Relaxed structures: MgIn2ZnSn2

In MgIn2ZnSn2, a fraction x of the Zn atoms was replaced by Al. Every composition used one cell of 12 atoms with 2 of these sites, and the atoms and the lattice relaxed.

MgIn2ZnSn2 (Ibam), relaxed in r2SCAN+rVV10:
{"group": "Ibam", "cell": {"a": 6.153, "b": 14.445, "c": 6.519}, "sites": [["In", "8j", 0.2353, 0.1657, 0.5], ["Mg", "4a", 0, 0, 0.25], ["Sn", "8j", 0.2267, 0.3717, 0.5], ["Zn", "4b", 0, 0.5, 0.25]]}

Mg2In4AlZnSn4 (I222), relaxed in PBEsol:
{"group": "I222", "cell": {"a": 6.403, "b": 6.429, "c": 14.181}, "sites": [["Al", "2c", 0, 0, 0.5], ["In", "8k", 0.2395, 0.2489, 0.8397], ["Mg", "2a", 0, 0, 0], ["Mg", "2d", 0, 0.5, 0], ["Sn", "8k", 0.2288, 0.2512, 0.6302], ["Zn", "2b", 0, 0.5, 0.5]]}

Mg2In4AlZnSn4 (I222), relaxed in r2SCAN+rVV10:
{"group": "I222", "cell": {"a": 6.443, "b": 6.453, "c": 14.075}, "sites": [["Al", "2c", 0, 0, 0.5], ["In", "8k", 0.2412, 0.2486, 0.84], ["Mg", "2a", 0, 0, 0], ["Mg", "2d", 0, 0.5, 0], ["Sn", "8k", 0.2295, 0.2508, 0.6294], ["Zn", "2b", 0, 0.5, 0.5]]}

MgIn2AlSn2 (Ibam), relaxed in r2SCAN+rVV10:
{"group": "Ibam", "cell": {"a": 6.506, "b": 14.041, "c": 6.478}, "sites": [["Al", "4b", 0, 0.5, 0.25], ["In", "8j", 0.2418, 0.1595, 0.5], ["Mg", "4a", 0, 0, 0.25], ["Sn", "8j", 0.2327, 0.3707, 0.5]]}
